Relaxed structures: Nb4CuSi

In Nb4CuSi, one Cu atom in 4 was replaced by Pt or Au. All runs used one cell of 24 atoms, in which the atoms and the lattice relaxed.

Nb4CuSi (P4/mcc), relaxed in r2SCAN:
{"group": "P4/mcc", "cell": {"a": 6.208, "c": 5.031}, "sites": [["Cu", "2a", 0, 0, 0.25], ["Nb", "8m", 0.1591, 0.3417, 0], ["Si", "2c", 0.5, 0.5, 0.25]]}

Nb4CuSi (P4/mcc), relaxed in PBEsol:
{"group": "P4/mcc", "cell": {"a": 6.156, "c": 5.011}, "sites": [["Cu", "2a", 0, 0, 0.25], ["Nb", "8m", 0.1581, 0.3423, 0], ["Si", "2c", 0.5, 0.5, 0.25]]}

Nb4CuSi (P4/mcc), relaxed in r2SCAN+SOC:
{"group": "P4/mcc", "cell": {"a": 6.211, "c": 5.026}, "sites": [["Cu", "2a", 0, 0, 0.25], ["Nb", "8m", 0.1592, 0.3417, 0], ["Si", "2c", 0.5, 0.5, 0.25]]}

Nb4CuSi (P4/mcc), relaxed in HSE06:
{"group": "P4/mcc", "cell": {"a": 6.192, "c": 5.021}, "sites": [["Cu", "2a", 0, 0, 0.25], ["Nb", "8m", 0.1599, 0.3424, 0], ["Si", "2c", 0.5, 0.5, 0.25]]}

Pt substituting for Cu in Nb4CuSi (P4/mcc), 1 in 4, relaxed in r2SCAN:
{"group": "I422", "cell": {"a": 8.854, "c": 10.017}, "sites": [["Cu", "2b", 0, 0, 0.5], ["Cu", "4e", 0, 0, 0.2525], ["Nb", "16k", 0.0906, 0.2511, 0.6252], ["Nb", "16k", 0.092, 0.2534, 0.1267], ["Pt", "2a", 0, 0, 0], ["Si", "4c", 0, 0.5, 0], ["Si", "4d", 0, 0.5, 0.25]]}

Pt substituting for Cu in Nb4CuSi (P4/mcc), 1 in 4, relaxed in PBEsol:
{"group": "I422", "cell": {"a": 8.781, "c": 9.976}, "sites": [["Cu", "2b", 0, 0, 0.5], ["Cu", "4e", 0, 0, 0.2523], ["Nb", "16k", 0.0913, 0.2508, 0.6251], ["Nb", "16k", 0.0929, 0.2533, 0.1266], ["Pt", "2a", 0, 0, 0], ["Si", "4c", 0, 0.5, 0], ["Si", "4d", 0, 0.5, 0.25]]}

Pt substituting for Cu in Nb4CuSi (P4/mcc), 1 in 4, relaxed in r2SCAN+SOC:
{"group": "I422", "cell": {"a": 8.852, "c": 10.019}, "sites": [["Cu", "2b", 0, 0, 0.5], ["Cu", "4e", 0, 0, 0.2525], ["Nb", "16k", 0.0906, 0.2509, 0.6252], ["Nb", "16k", 0.0919, 0.2532, 0.1266], ["Pt", "2a", 0, 0, 0], ["Si", "4c", 0, 0.5, 0], ["Si", "4d", 0, 0.5, 0.25]]}

Pt substituting for Cu in Nb4CuSi (P4/mcc), 1 in 4, relaxed in HSE06:
{"group": "I422", "cell": {"a": 8.831, "c": 9.985}, "sites": [["Cu", "2b", 0, 0, 0.5], ["Cu", "4e", 0, 0, 0.2522], ["Nb", "16k", 0.0906, 0.2518, 0.6254], ["Nb", "16k", 0.0915, 0.2533, 0.1263], ["Pt", "2a", 0, 0, 0], ["Si", "4c", 0, 0.5, 0], ["Si", "4d", 0, 0.5, 0.25]]}

Au substituting for Cu in Nb4CuSi (P4/mcc), 1 in 4, relaxed in r2SCAN:
{"group": "I422", "cell": {"a": 8.854, "c": 10.069}, "sites": [["Au", "2a", 0, 0, 0], ["Cu", "2b", 0, 0, 0.5], ["Cu", "4e", 0, 0, 0.2536], ["Nb", "16k", 0.0905, 0.2518, 0.6247], ["Nb", "16k", 0.0929, 0.256, 0.1283], ["Si", "4c", 0, 0.5, 0], ["Si", "4d", 0, 0.5, 0.25]]}

Au substituting for Cu in Nb4CuSi (P4/mcc), 1 in 4, relaxed in PBEsol:
{"group": "I422", "cell": {"a": 8.778, "c": 10.032}, "sites": [["Au", "2a", 0, 0, 0], ["Cu", "2b", 0, 0, 0.5], ["Cu", "4e", 0, 0, 0.2533], ["Nb", "16k", 0.0912, 0.2515, 0.6247], ["Nb", "16k", 0.0939, 0.2557, 0.1281], ["Si", "4c", 0, 0.5, 0], ["Si", "4d", 0, 0.5, 0.25]]}

Au substituting for Cu in Nb4CuSi (P4/mcc), 1 in 4, relaxed in r2SCAN+SOC:
{"group": "I422", "cell": {"a": 8.854, "c": 10.065}, "sites": [["Au", "2a", 0, 0, 0], ["Cu", "2b", 0, 0, 0.5], ["Cu", "4e", 0, 0, 0.2535], ["Nb", "16k", 0.0905, 0.2518, 0.6247], ["Nb", "16k", 0.0927, 0.2557, 0.128], ["Si", "4c", 0, 0.5, 0], ["Si", "4d", 0, 0.5, 0.25]]}

Au substituting for Cu in Nb4CuSi (P4/mcc), 1 in 4, relaxed in HSE06:
{"group": "I422", "cell": {"a": 8.832, "c": 10.039}, "sites": [["Au", "2a", 0, 0, 0], ["Cu", "2b", 0, 0, 0.5], ["Cu", "4e", 0, 0, 0.2532], ["Nb", "16k", 0.0906, 0.2529, 0.6246], ["Nb", "16k", 0.0922, 0.2561, 0.1283], ["Si", "4c", 0, 0.5, 0], ["Si", "4d", 0, 0.5, 0.25]]}
